Relaxed structures: Zr5GaSn3

In Zr5GaSn3, one Sn atom in 12 was replaced by Al or As. All runs used one cell of 36 atoms, in which the atoms and the lattice relaxed.

Al substituting for Sn in Zr5GaSn3 (P63/mcm), 1 in 12, relaxed in r2SCAN:
{"group": "Amm2", "cell": {"a": 11.768, "b": 15.04, "c": 8.676}, "sites": [["Al", "2b", 0.5, 0, 0.6107], ["Ga", "4c", 0.1245, 0, 0.9992], ["Ga", "4c", 0.3773, 0, 0.001], ["Sn", "2a", 0, 0, 0.6121], ["Sn", "4c", 0.2511, 0, 0.39], ["Sn", "4d", 0, 0.1943, 0.1945], ["Sn", "4e", 0.5, 0.1936, 0.1919], ["Sn", "8f", 0.2503, 0.1948, 0.8062], ["Zr", "2a", 0, 0, 0.2657], ["Zr", "2b", 0.5, 0, 0.2707], ["Zr", "4c", 0.2532, 0, 0.7355], ["Zr", "4d", 0, 0.1329, 0.8673], ["Zr", "4e", 0.5, 0.1308, 0.8611], ["Zr", "8f", 0.1249, 0.1665, 0.5004], ["Zr", "8f", 0.2495, 0.132, 0.1323], ["Zr", "8f", 0.3761, 0.1645, 0.501]]}

Al substituting for Sn in Zr5GaSn3 (P63/mcm), 1 in 12, relaxed in PBEsol:
{"group": "Amm2", "cell": {"a": 11.629, "b": 14.903, "c": 8.597}, "sites": [["Al", "2b", 0.5, 0, 0.6121], ["Ga", "4c", 0.1247, 0, 0.9993], ["Ga", "4c", 0.3772, 0, 0.0009], ["Sn", "2a", 0, 0, 0.6132], ["Sn", "4c", 0.2511, 0, 0.3888], ["Sn", "4d", 0, 0.1937, 0.1939], ["Sn", "4e", 0.5, 0.1929, 0.1913], ["Sn", "8f", 0.2502, 0.1941, 0.8068], ["Zr", "2a", 0, 0, 0.2671], ["Zr", "2b", 0.5, 0, 0.272], ["Zr", "4c", 0.2529, 0, 0.7339], ["Zr", "4d", 0, 0.1336, 0.8665], ["Zr", "4e", 0.5, 0.1318, 0.8605], ["Zr", "8f", 0.125, 0.1665, 0.5004], ["Zr", "8f", 0.2496, 0.1328, 0.1332], ["Zr", "8f", 0.3762, 0.1649, 0.501]]}

Al substituting for Sn in Zr5GaSn3 (P63/mcm), 1 in 12, relaxed in HSE06:
{"group": "Amm2", "cell": {"a": 11.734, "b": 14.991, "c": 8.652}, "sites": [["Al", "2b", 0.5, 0, 0.6108], ["Ga", "4c", 0.1244, 0, 0.9995], ["Ga", "4c", 0.3772, 0, 0.0012], ["Sn", "2a", 0, 0, 0.6121], ["Sn", "4c", 0.2507, 0, 0.3899], ["Sn", "4d", 0, 0.1943, 0.1946], ["Sn", "4e", 0.5, 0.1937, 0.192], ["Sn", "8f", 0.2503, 0.1949, 0.806], ["Zr", "2a", 0, 0, 0.2666], ["Zr", "2b", 0.5, 0, 0.2715], ["Zr", "4c", 0.2528, 0, 0.7351], ["Zr", "4d", 0, 0.1332, 0.8671], ["Zr", "4e", 0.5, 0.1311, 0.8609], ["Zr", "8f", 0.1248, 0.1665, 0.5004], ["Zr", "8f", 0.2494, 0.1324, 0.1324], ["Zr", "8f", 0.376, 0.1644, 0.5009]]}

As substituting for Sn in Zr5GaSn3 (P63/mcm), 1 in 12, relaxed in r2SCAN:
{"group": "Amm2", "cell": {"a": 11.745, "b": 14.997, "c": 8.664}, "sites": [["As", "2a", 0, 0, 0.6074], ["Ga", "4c", 0.1229, 0, 0.0058], ["Ga", "4c", 0.3724, 0, 0.9975], ["Sn", "2b", 0.5, 0, 0.6121], ["Sn", "4c", 0.2539, 0, 0.3877], ["Sn", "4d", 0, 0.194, 0.1914], ["Sn", "4e", 0.5, 0.1945, 0.1953], ["Sn", "8f", 0.249, 0.1946, 0.8066], ["Zr", "2a", 0, 0, 0.277], ["Zr", "2b", 0.5, 0, 0.2633], ["Zr", "4c", 0.2414, 0, 0.7328], ["Zr", "4d", 0, 0.1281, 0.8574], ["Zr", "4e", 0.5, 0.1323, 0.8682], ["Zr", "8f", 0.1236, 0.163, 0.5011], ["Zr", "8f", 0.2494, 0.1328, 0.1334], ["Zr", "8f", 0.3741, 0.1668, 0.5009]]}

As substituting for Sn in Zr5GaSn3 (P63/mcm), 1 in 12, relaxed in PBEsol:
{"group": "Amm2", "cell": {"a": 11.614, "b": 14.858, "c": 8.582}, "sites": [["As", "2a", 0, 0, 0.6081], ["Ga", "4c", 0.1228, 0, 0.0062], ["Ga", "4c", 0.3726, 0, 0.9973], ["Sn", "2b", 0.5, 0, 0.6133], ["Sn", "4c", 0.2536, 0, 0.3868], ["Sn", "4d", 0, 0.1933, 0.1904], ["Sn", "4e", 0.5, 0.1939, 0.1947], ["Sn", "8f", 0.2491, 0.1941, 0.8073], ["Zr", "2a", 0, 0, 0.279], ["Zr", "2b", 0.5, 0, 0.2647], ["Zr", "4c", 0.2408, 0, 0.7315], ["Zr", "4d", 0, 0.1287, 0.856], ["Zr", "4e", 0.5, 0.1332, 0.8674], ["Zr", "8f", 0.1236, 0.163, 0.5011], ["Zr", "8f", 0.2496, 0.1336, 0.1343], ["Zr", "8f", 0.3741, 0.1667, 0.5009]]}

As substituting for Sn in Zr5GaSn3 (P63/mcm), 1 in 12, relaxed in r2SCAN+SOC:
{"group": "Amm2", "cell": {"a": 11.742, "b": 14.995, "c": 8.663}, "sites": [["As", "2b", 0.5, 0, 0.6074], ["Ga", "4c", 0.1275, 0, 0.9976], ["Ga", "4c", 0.3771, 0, 0.0057], ["Sn", "2a", 0, 0, 0.6122], ["Sn", "4c", 0.2462, 0, 0.3877], ["Sn", "4d", 0, 0.1944, 0.1953], ["Sn", "4e", 0.5, 0.194, 0.1913], ["Sn", "8f", 0.251, 0.1946, 0.8066], ["Zr", "2a", 0, 0, 0.2635], ["Zr", "2b", 0.5, 0, 0.2769], ["Zr", "4c", 0.2584, 0, 0.7329], ["Zr", "4d", 0, 0.1323, 0.8682], ["Zr", "4e", 0.5, 0.1282, 0.8573], ["Zr", "8f", 0.1259, 0.1668, 0.5009], ["Zr", "8f", 0.2506, 0.1328, 0.1334], ["Zr", "8f", 0.3763, 0.163, 0.501]]}

As substituting for Sn in Zr5GaSn3 (P63/mcm), 1 in 12, relaxed in HSE06:
{"group": "Amm2", "cell": {"a": 11.708, "b": 14.948, "c": 8.637}, "sites": [["As", "2b", 0.5, 0, 0.6066], ["Ga", "4c", 0.1276, 0, 0.9975], ["Ga", "4c", 0.377, 0, 0.0058], ["Sn", "2a", 0, 0, 0.6123], ["Sn", "4c", 0.2462, 0, 0.3878], ["Sn", "4d", 0, 0.1945, 0.1955], ["Sn", "4e", 0.5, 0.194, 0.1914], ["Sn", "8f", 0.2508, 0.1946, 0.8066], ["Zr", "2a", 0, 0, 0.2641], ["Zr", "2b", 0.5, 0, 0.2775], ["Zr", "4c", 0.2591, 0, 0.7321], ["Zr", "4d", 0, 0.1326, 0.868], ["Zr", "4e", 0.5, 0.1283, 0.8568], ["Zr", "8f", 0.1259, 0.1667, 0.5009], ["Zr", "8f", 0.2506, 0.1331, 0.1338], ["Zr", "8f", 0.3763, 0.1629, 0.5011]]}
